Relaxed structures: KTaO3

One point defect at a time was put into KTaO3: O vacancy (site 2 of 3); K vacancy; Li interstitial. The perfect cell has 30 atoms. Its lattice was held, and the atoms relaxed.

KTaO3 (C2/m), relaxed in r2SCAN+rVV10:
{"group": "C2/m", "cell": {"a": 10.415, "b": 3.826, "c": 7.558, "beta": 100.87}, "sites": [["K", "4i", 0.1193, 0, 0.4018], ["O", "4i", 0.061, 0.5, 0.1595], ["O", "4i", 0.1441, 0.5, 0.6657], ["O", "4i", 0.1713, 0, 0.952], ["Ta", "4i", 0.1224, 0.5, 0.8986]]}

A neutral O vacancy (site 2 of 3) in KTaO3 (C2/m), 30-atom cell, spin-polarized, relaxed in HSE06:
29
Lattice="-1.2801 0 7.5015 5.3 5.7349 -0.0172 -5.3 5.7349 0.0172" pbc="T T T"
O -1.922 3.775 0.319
O 3.364 5.735 0.327
O -1.922 7.695 0.319
Ta -1.387 5.735 0.63
Ta -1.445 1.913 0.744
Ta -1.445 9.557 0.744
O 0.388 1.906 1.184
O 0.36 5.735 1.218
O 0.388 9.563 1.184
O -1.977 1.908 2.479
O -1.977 9.562 2.479
K 0.771 3.801 2.976
K -4.492 5.735 2.981
K 0.771 7.669 2.976
K 3.301 5.735 4.473
K -2.045 3.723 4.577
K -2.045 7.747 4.577
O 0.694 1.888 5.04
O 0.738 5.735 5.017
O 0.694 9.582 5.04
O -1.675 1.87 6.336
O -1.652 5.735 6.285
O -1.675 9.6 6.336
Ta 0.186 5.735 6.73
Ta 0.158 1.907 6.775
Ta 0.158 9.563 6.775
O 0.573 3.83 7.145
O 0.573 7.64 7.145
O -4.677 5.735 7.207

A neutral O vacancy (site 2 of 3) in KTaO3 (C2/m), 30-atom cell, spin-polarized, relaxed in PBEsol:
29
Lattice="-1.2738 0 7.4351 5.2745 5.7265 -0.0169 -5.2745 5.7265 0.0169" pbc="T T T"
O -1.898 3.786 0.32
O 3.341 5.726 0.337
O -1.898 7.667 0.32
Ta -1.374 5.726 0.603
Ta -1.443 1.915 0.747
Ta -1.443 9.537 0.747
O 0.399 1.902 1.185
O 0.367 5.726 1.226
O 0.399 9.551 1.185
O -1.972 1.919 2.495
O -1.972 9.534 2.495
K 0.763 3.788 2.949
K -4.459 5.726 2.942
K 0.763 7.665 2.949
K 3.294 5.726 4.422
K -2.037 3.72 4.547
K -2.037 7.732 4.547
O 0.743 5.726 4.942
O 0.692 1.871 4.962
O 0.692 9.582 4.962
O -1.658 5.726 6.234
O -1.686 1.864 6.264
O -1.686 9.589 6.264
Ta 0.149 1.9 6.707
Ta 0.204 5.726 6.668
Ta 0.149 9.553 6.707
O 0.566 3.814 7.082
O 0.566 7.639 7.082
O -4.66 5.726 7.153

A neutral O vacancy (site 2 of 3) in KTaO3 (C2/m), 30-atom cell, spin-polarized, relaxed in r2SCAN:
29
Lattice="-1.3058 0 7.4891 5.2592 5.7405 -0.0424 -5.2592 5.7405 0.0424" pbc="T T T"
O -1.895 3.782 0.338
O 3.343 5.74 0.316
O -1.895 7.699 0.338
Ta -1.38 5.74 0.668
Ta -1.432 1.916 0.759
Ta -1.432 9.565 0.759
O 0.406 1.907 1.181
O 0.372 5.74 1.238
O 0.406 9.573 1.181
O -1.953 1.907 2.505
O -1.953 9.574 2.505
K 0.757 3.789 2.979
K -4.502 5.74 3.008
K 0.757 7.692 2.979
K 3.246 5.74 4.438
K -2.032 3.741 4.563
K -2.032 7.74 4.563
O 0.659 1.888 4.999
O 0.676 5.74 4.977
O 0.659 9.593 4.999
O -1.715 1.871 6.314
O -1.702 5.74 6.292
O -1.715 9.61 6.314
Ta 0.121 1.907 6.741
Ta 0.145 5.74 6.704
Ta 0.121 9.574 6.741
O 0.523 3.831 7.114
O 0.523 7.65 7.114
O -4.684 5.74 7.202

A neutral O vacancy (site 2 of 3) in KTaO3 (C2/m), 30-atom cell, spin-polarized, relaxed in r2SCAN+rVV10:
29
Lattice="-1.329 0 7.4405 5.2072 5.7395 -0.0675 -5.2072 5.7395 0.0675" pbc="T T T"
O 3.317 5.739 0.3
O -1.874 3.784 0.358
O -1.874 7.695 0.358
Ta -1.369 5.739 0.691
Ta -1.417 1.915 0.766
Ta -1.417 9.564 0.766
O 0.422 1.907 1.176
O 0.391 5.739 1.236
O 0.422 9.572 1.176
O -1.929 1.902 2.514
O -1.929 9.577 2.514
K 0.74 3.783 2.969
K -4.483 5.739 3.024
K 0.74 7.696 2.969
K 3.182 5.739 4.383
K -2.023 3.754 4.518
K -2.023 7.725 4.518
O 0.624 1.888 4.941
O 0.615 5.739 4.918
O 0.624 9.591 4.941
O -1.752 1.875 6.265
O -1.749 5.739 6.256
O -1.752 9.603 6.265
Ta 0.086 1.906 6.683
Ta 0.101 5.739 6.652
Ta 0.086 9.573 6.683
O 0.478 3.831 7.052
O 0.478 7.648 7.052
O -4.679 5.739 7.164

A neutral K vacancy in KTaO3 (C2/m), 30-atom cell, spin-polarized, relaxed in HSE06:
29
Lattice="-1.2801 0 7.5015 5.3 5.7349 -0.0172 -5.3 5.7349 0.0172" pbc="T T T"
O -1.956 3.837 0.372
O 3.399 5.735 0.359
O -1.956 7.633 0.372
Ta -1.443 1.936 0.771
Ta -1.622 5.735 0.796
Ta -1.443 9.534 0.771
O 0.303 5.735 1.015
O 0.366 1.996 1.193
O 0.366 9.473 1.193
O -2.043 1.959 2.47
O -2.043 9.511 2.47
O -1.865 5.735 2.554
K 0.748 3.8 3.052
K 0.748 7.669 3.052
K 4.143 5.735 4.087
K -2.174 3.851 4.49
K -2.174 7.619 4.49
O 0.662 5.735 4.965
O 0.655 1.937 5.072
O 0.655 9.533 5.072
O -1.719 1.913 6.329
O -1.719 9.557 6.329
O -1.596 5.735 6.484
Ta 0.329 5.735 6.712
Ta 0.095 1.933 6.781
Ta 0.095 9.536 6.781
O 0.635 3.834 7.142
O 0.635 7.636 7.142
O -4.742 5.735 7.208

A neutral K vacancy in KTaO3 (C2/m), 30-atom cell, spin-polarized, relaxed in PBEsol:
29
Lattice="-1.2738 0 7.4351 5.2745 5.7265 -0.0169 -5.2745 5.7265 0.0169" pbc="T T T"
O -1.909 3.827 0.333
O -1.909 7.625 0.333
O 3.352 5.726 0.425
Ta -1.468 5.726 0.749
Ta -1.465 1.919 0.771
Ta -1.465 9.534 0.771
O 0.384 5.726 1.142
O 0.37 1.962 1.176
O 0.37 9.491 1.176
O -2.008 2.006 2.499
O -1.885 5.726 2.501
O -2.008 9.447 2.499
K 0.734 3.831 3.013
K 0.734 7.622 3.013
K 4.003 5.726 4.115
K -2.191 3.879 4.443
K -2.191 7.574 4.443
O 0.603 1.973 4.976
O 0.767 5.726 4.953
O 0.603 9.48 4.976
O -1.711 1.881 6.287
O -1.63 5.726 6.262
O -1.711 9.572 6.287
Ta 0.131 1.916 6.722
Ta 0.217 5.726 6.672
Ta 0.131 9.537 6.722
O 0.616 3.822 7.106
O -4.672 5.726 7.079
O 0.616 7.631 7.106

A neutral K vacancy in KTaO3 (C2/m), 30-atom cell, spin-polarized, relaxed in r2SCAN:
29
Lattice="-1.3058 0 7.4891 5.2592 5.7405 -0.0424 -5.2592 5.7405 0.0424" pbc="T T T"
O -1.922 3.84 0.379
O 3.373 5.74 0.37
O -1.922 7.641 0.379
Ta -1.429 1.937 0.795
Ta -1.599 5.74 0.807
Ta -1.429 9.544 0.795
O 0.317 5.74 1.032
O 0.385 1.984 1.198
O 0.385 9.497 1.198
O -2.031 1.982 2.499
O -2.031 9.499 2.499
O -1.846 5.74 2.574
K 0.71 3.808 3.039
K 0.71 7.673 3.039
K 4.041 5.74 4.08
K -2.171 3.857 4.491
K -2.171 7.624 4.491
O 0.645 5.74 4.932
O 0.61 1.949 5.028
O 0.61 9.532 5.028
O -1.761 1.904 6.313
O -1.761 9.577 6.313
O -1.625 5.74 6.446
Ta 0.06 1.934 6.746
Ta 0.292 5.74 6.684
Ta 0.06 9.547 6.746
O 0.582 3.836 7.117
O 0.582 7.645 7.117
O -4.737 5.74 7.187

A neutral K vacancy in KTaO3 (C2/m), 30-atom cell, spin-polarized, relaxed in r2SCAN+rVV10:
29
Lattice="-1.329 0 7.4405 5.2072 5.7395 -0.0675 -5.2072 5.7395 0.0675" pbc="T T T"
O -1.89 3.84 0.383
O 3.346 5.739 0.371
O -1.89 7.639 0.383
Ta -1.411 1.937 0.807
Ta -1.577 5.739 0.809
Ta -1.411 9.542 0.807
O 0.338 5.739 1.031
O 0.404 1.975 1.197
O 0.404 9.504 1.197
O -2.015 1.999 2.51
O -2.015 9.48 2.51
O -1.817 5.739 2.578
K 0.678 3.81 3.02
K 0.678 7.669 3.02
K 3.915 5.739 4.055
K -2.176 3.865 4.461
K -2.176 7.614 4.461
O 0.634 5.739 4.875
O 0.562 1.949 4.965
O 0.562 9.53 4.965
O -1.799 1.9 6.269
O -1.799 9.579 6.269
O -1.651 5.739 6.394
Ta 0.263 5.739 6.624
Ta 0.025 1.934 6.686
Ta 0.025 9.545 6.686
O 0.537 3.835 7.057
O -4.728 5.739 7.144
O 0.537 7.644 7.057

A neutral Li interstitial in KTaO3 (C2/m), 30-atom cell, spin-polarized, relaxed in HSE06:
31
Lattice="-1.2801 0 7.5015 5.3 5.7349 -0.0172 -5.3 5.7349 0.0172" pbc="T T T"
O 3.387 5.735 0.197
O -1.908 3.815 0.44
O -1.908 7.654 0.44
Ta -1.481 1.908 0.704
Ta -1.481 9.562 0.704
Ta -1.383 5.735 0.759
O 0.369 1.897 1.145
O 0.445 5.735 1.126
O 0.369 9.573 1.145
O -1.978 1.807 2.439
O -1.978 9.663 2.439
O -1.93 5.735 2.513
K -4.551 5.735 2.839
K 0.8 3.828 2.927
K 0.8 7.642 2.927
K -1.907 3.78 4.424
K -1.907 7.689 4.424
K 3.235 5.735 4.518
O 0.578 5.735 4.898
O -4.478 4.081 5.124
O -4.478 7.388 5.124
Li -3.632 5.735 5.589
O -1.67 1.952 6.283
O -1.906 5.735 6.311
O -1.67 9.518 6.283
Ta 0.169 5.735 6.669
Ta 0.126 1.918 6.809
Ta 0.126 9.552 6.809
O 0.631 3.76 7.126
O 0.631 7.709 7.126
O -4.684 5.735 7.259

A neutral Li interstitial in KTaO3 (C2/m), 30-atom cell, spin-polarized, relaxed in PBEsol:
31
Lattice="-1.2738 0 7.4351 5.2745 5.7265 -0.0169 -5.2745 5.7265 0.0169" pbc="T T T"
O 3.37 5.726 0.175
O -1.899 3.813 0.426
O -1.899 7.64 0.426
Ta -1.455 1.893 0.7
Ta -1.455 9.56 0.7
Ta -1.455 5.726 0.828
O 0.411 1.91 1.136
O 0.411 9.543 1.136
O 0.397 5.726 1.158
O -1.948 1.781 2.455
O -1.948 9.672 2.455
O -2.005 5.726 2.572
K -4.64 5.726 2.833
K 0.823 3.799 2.898
K 0.823 7.654 2.898
K -1.897 3.729 4.346
K -1.897 7.724 4.346
K 3.18 5.726 4.534
O 0.548 5.726 4.859
O -4.409 4.06 5.038
O -4.409 7.393 5.038
Li -3.588 5.726 5.511
O -1.666 1.956 6.212
O -1.815 5.726 6.245
O -1.666 9.497 6.212
Ta 0.099 5.726 6.628
Ta 0.144 1.932 6.737
Ta 0.144 9.521 6.737
O 0.619 3.83 7.028
O 0.619 7.623 7.028
O -4.64 5.726 7.183

A neutral Li interstitial in KTaO3 (C2/m), 30-atom cell, spin-polarized, relaxed in r2SCAN:
31
Lattice="-1.3058 0 7.4891 5.2592 5.7405 -0.0424 -5.2592 5.7405 0.0424" pbc="T T T"
O 3.373 5.74 0.196
O -1.889 3.818 0.448
O -1.889 7.663 0.448
Ta -1.46 1.908 0.724
Ta -1.46 9.573 0.724
Ta -1.4 5.74 0.796
O 0.395 1.909 1.139
O 0.395 9.572 1.139
O 0.435 5.74 1.152
O -1.944 1.804 2.473
O -1.962 5.74 2.545
O -1.944 9.677 2.473
K 0.789 3.807 2.937
K -4.593 5.74 2.867
K 0.789 7.674 2.937
K -1.904 3.777 4.4
K -1.904 7.704 4.4
K 3.178 5.74 4.5
O 0.522 5.74 4.879
O -4.457 4.069 5.098
O -4.457 7.412 5.098
Li -3.631 5.74 5.568
O -1.711 1.959 6.262
O -1.9 5.74 6.307
O -1.711 9.522 6.262
Ta 0.109 5.74 6.652
Ta 0.092 1.929 6.769
Ta 0.092 9.552 6.769
O 0.584 3.795 7.095
O 0.584 7.686 7.095
O -4.684 5.74 7.232

A neutral Li interstitial in KTaO3 (C2/m), 30-atom cell, spin-polarized, relaxed in r2SCAN+rVV10:
31
Lattice="-1.329 0 7.4405 5.2072 5.7395 -0.0675 -5.2072 5.7395 0.0675" pbc="T T T"
O 3.351 5.739 0.192
O -1.867 3.82 0.455
O -1.867 7.659 0.455
Ta -1.445 1.91 0.734
Ta -1.445 9.569 0.734
Ta -1.386 5.739 0.808
O 0.411 1.917 1.135
O 0.411 9.561 1.135
O 0.448 5.739 1.158
O -1.919 1.808 2.486
O -1.919 9.671 2.486
O -1.96 5.739 2.551
K 0.77 3.794 2.939
K -4.579 5.739 2.866
K 0.77 7.685 2.939
K -1.907 3.78 4.369
K 3.133 5.739 4.441
K -1.907 7.699 4.369
O 0.49 5.739 4.825
O -4.451 4.064 5.057
O -4.451 7.415 5.057
Li -3.636 5.739 5.523
O -1.751 1.96 6.217
O -1.751 9.518 6.217
O -1.92 5.739 6.265
Ta 0.077 5.739 6.597
Ta 0.055 1.93 6.709
Ta 0.055 9.549 6.709
O 0.539 3.797 7.033
O 0.539 7.682 7.033
O -4.683 5.739 7.189
